Relaxed structures: CsI2Br

One point defect at a time was put into CsI2Br: Br vacancy; Br interstitial. The perfect cell has 32 atoms. Its lattice was held, and the atoms relaxed.

CsI2Br (Pnma), relaxed in r2SCAN:
{"group": "Pnma", "cell": {"a": 10.981, "b": 6.722, "c": 9.861}, "sites": [["Br", "4c", 0.1657, 0.75, 0.8708], ["Cs", "4c", 0.1664, 0.25, 0.0492], ["I", "4c", 0.0706, 0.75, 0.2666], ["I", "4c", 0.1296, 0.25, 0.5512]]}

CsI2Br (Pnma), relaxed in r2SCAN+D3(BJ):
{"group": "Pnma", "cell": {"a": 10.866, "b": 6.607, "c": 9.702}, "sites": [["Br", "4c", 0.1643, 0.75, 0.8656], ["Cs", "4c", 0.1647, 0.25, 0.0469], ["I", "4c", 0.0731, 0.75, 0.2662], ["I", "4c", 0.1285, 0.25, 0.5485]]}

A neutral Br vacancy in CsI2Br (Pnma), 32-atom cell, spin-polarized, relaxed in r2SCAN:
31
Lattice="0 6.7217 9.8612 0 -6.7217 9.8612 10.9812 -6.7217 0" pbc="T T T"
Br 9.082 -5.041 1.236
I 0.772 -1.762 2.624
I 9.572 -8.423 4.429
Cs 7.382 -5.041 4.494
I 1.867 1.68 5.089
Cs 3.637 -1.79 5.501
Br 7.303 -8.404 6.201
Br 7.303 -1.679 6.201
I 10.357 -5.041 7.165
I 4.626 1.68 7.383
I 4.65 -5.041 7.63
Br 1.797 -1.757 8.628
I 6.796 1.68 9.226
Cs 9.116 -8.376 9.371
I 6.89 -5.041 9.38
Cs 9.116 -1.706 9.371
Cs 1.818 1.68 10.262
I 4.03 -8.352 10.394
I 4.03 -1.73 10.394
Cs 1.705 -5.041 10.514
Br 9.149 -5.041 11.135
I 6.21 -8.352 12.227
I 6.21 -1.731 12.227
I 0.772 -1.599 12.486
Br 3.645 1.68 13.497
I 9.572 -8.381 14.29
Cs 7.487 -5.041 14.386
I 1.42 1.68 15.299
Cs 3.637 -1.571 15.362
I 10.262 -5.041 17.17
Br 1.797 -1.604 18.49

A neutral Br vacancy in CsI2Br (Pnma), 32-atom cell, spin-polarized, relaxed in PBEsol:
31
Lattice="0 6.5749 9.6882 0 -6.5749 9.6882 10.6672 -6.5749 0" pbc="T T T"
Br 8.892 -4.931 1.241
I 0.835 -1.691 2.561
I 9.301 -8.226 4.337
Cs 7.164 -4.931 4.377
I 1.767 1.644 5.201
Cs 3.541 -1.752 5.373
Br 7.082 -8.222 6.105
Br 7.082 -1.64 6.105
I 9.86 -4.931 7.127
I 4.434 1.644 7.21
I 4.481 -4.931 7.454
Br 1.73 -1.706 8.437
I 6.634 1.644 9.018
Cs 8.85 -8.213 9.239
I 6.711 -4.931 9.208
Cs 8.85 -1.65 9.239
Cs 1.748 1.644 10.051
I 3.913 -8.173 10.212
I 3.913 -1.689 10.212
Cs 1.684 -4.931 10.251
Br 8.896 -4.931 10.993
I 6.094 -8.163 12.032
I 6.094 -1.7 12.032
I 0.835 -1.597 12.249
Br 3.566 1.644 13.22
I 9.301 -8.211 14.025
Cs 7.26 -4.931 14.157
I 1.391 1.644 15.033
Cs 3.541 -1.535 15.061
I 9.911 -4.931 16.881
Br 1.73 -1.581 18.125

A neutral Br vacancy in CsI2Br (Pnma), 32-atom cell, spin-polarized, relaxed in r2SCAN+D3(BJ):
31
Lattice="0 6.6074 9.7024 0 -6.6074 9.7024 10.866 -6.6074 0" pbc="T T T"
Br 9.006 -4.956 1.276
I 0.78 -1.744 2.574
I 9.478 -8.284 4.383
Cs 7.274 -4.956 4.45
I 1.821 1.652 4.969
Cs 3.617 -1.75 5.371
Br 7.208 -8.264 6.151
Br 7.208 -1.647 6.151
I 10.219 -4.956 7.055
I 4.557 1.652 7.273
I 4.569 -4.956 7.5
Br 1.77 -1.728 8.44
I 6.718 1.652 9.117
Cs 9.044 -8.237 9.239
I 6.807 -4.956 9.241
Cs 9.044 -1.674 9.239
Cs 1.788 1.652 10.08
I 4.007 -8.22 10.196
I 4.007 -1.691 10.196
Cs 1.71 -4.956 10.366
Br 9.069 -4.956 10.996
I 6.183 -8.221 12.023
I 6.183 -1.69 12.023
I 0.78 -1.56 12.277
Br 3.624 1.652 13.229
I 9.478 -8.235 14.086
Cs 7.352 -4.956 14.156
I 1.392 1.652 15.032
Cs 3.617 -1.554 15.073
I 10.129 -4.956 16.899
Br 1.77 -1.575 18.142

A neutral Br interstitial in CsI2Br (Pnma), 32-atom cell, relaxed in r2SCAN:
33
Lattice="0 6.7217 9.8612 0 -6.7217 9.8612 10.9812 -6.7217 0" pbc="T T T"
Br 9.169 -5.023 1.158
I 0.748 -1.658 2.612
Cs 7.374 -5.023 4.336
I 9.533 -8.386 4.416
Cs 3.627 -1.661 5.387
I 1.219 1.697 5.606
Br 7.287 -8.393 6.194
Br 7.284 -1.655 6.197
I 9.787 -5.022 7.378
I 4.923 -5.024 7.458
I 4.661 1.7 7.496
Br 1.808 -1.643 8.557
I 6.898 1.7 9.239
I 7.121 -5.025 9.287
Cs 9.184 -1.584 9.35
Cs 9.185 -8.462 9.35
Cs 1.862 -5.023 10.219
I 4.067 -8.552 10.338
I 4.073 -1.493 10.333
Cs 1.761 1.698 10.271
Br 9.149 -5.023 11.228
Br 5.208 -5.023 11.534
I 6.275 -8.639 12.109
I 6.277 -1.407 12.108
I 0.748 -1.667 12.475
Br 3.673 1.698 13.486
Br 3.388 -5.021 13.599
I 9.532 -8.382 14.279
Cs 7.321 -5.024 14.409
Cs 3.628 -1.663 15.251
I 1.461 1.698 15.273
I 10.239 -5.022 17.073
Br 1.806 -1.682 18.419

A neutral Br interstitial in CsI2Br (Pnma), 32-atom cell, relaxed in PBEsol:
33
Lattice="0 6.5749 9.6882 0 -6.5749 9.6882 10.6672 -6.5749 0" pbc="T T T"
Br 8.935 -4.913 1.183
I 0.79 -1.63 2.537
I 9.256 -8.201 4.325
Cs 7.153 -4.914 4.283
Cs 3.522 -1.622 5.281
I 1.264 1.659 5.546
Br 7.062 -8.203 6.114
Br 7.064 -1.625 6.11
I 4.672 -4.912 7.283
I 9.499 -4.913 7.252
I 4.459 1.661 7.361
Br 1.735 -1.606 8.389
I 6.903 -4.912 9.064
I 6.705 1.661 9.084
Cs 8.91 -8.274 9.218
Cs 8.91 -1.551 9.217
Cs 1.797 -4.913 10.028
Cs 1.706 1.662 10.08
I 3.936 -8.366 10.177
I 3.933 -1.463 10.181
Br 8.895 -4.912 11.02
Br 5.086 -4.916 11.271
I 6.144 -8.436 11.943
I 6.143 -1.393 11.943
I 0.792 -1.621 12.225
Br 3.582 1.662 13.221
Br 3.352 -4.908 13.324
I 9.258 -8.201 14.011
Cs 7.096 -4.913 14.149
Cs 3.523 -1.627 14.969
I 1.425 1.662 15.026
I 9.881 -4.913 16.805
Br 1.736 -1.647 18.076

A neutral Br interstitial in CsI2Br (Pnma), 32-atom cell, relaxed in r2SCAN+D3(BJ):
33
Lattice="0 6.6074 9.7024 0 -6.6074 9.7024 10.866 -6.6074 0" pbc="T T T"
Br 9.1 -4.938 1.196
I 0.771 -1.624 2.572
Cs 7.274 -4.938 4.286
I 9.448 -8.239 4.373
Cs 3.615 -1.637 5.282
I 1.216 1.669 5.521
Br 7.195 -8.245 6.146
Br 7.195 -1.631 6.147
I 4.808 -4.938 7.324
I 9.672 -4.937 7.261
I 4.588 1.67 7.383
Br 1.775 -1.62 8.372
I 7.033 -4.938 9.111
I 6.822 1.67 9.114
Cs 9.103 -8.312 9.227
Cs 9.103 -1.563 9.227
Cs 1.825 -4.937 10.049
I 4.036 -8.403 10.146
I 4.037 -1.472 10.145
Cs 1.711 1.67 10.081
Br 9.049 -4.938 11.074
Br 5.156 -4.938 11.323
I 6.235 -8.479 11.921
I 6.236 -1.396 11.921
I 0.771 -1.644 12.275
Br 3.643 1.67 13.201
Br 3.368 -4.937 13.368
I 9.447 -8.244 14.076
Cs 7.217 -4.938 14.194
Cs 3.615 -1.631 14.985
I 1.436 1.67 14.995
I 10.111 -4.937 16.798
Br 1.774 -1.647 18.075
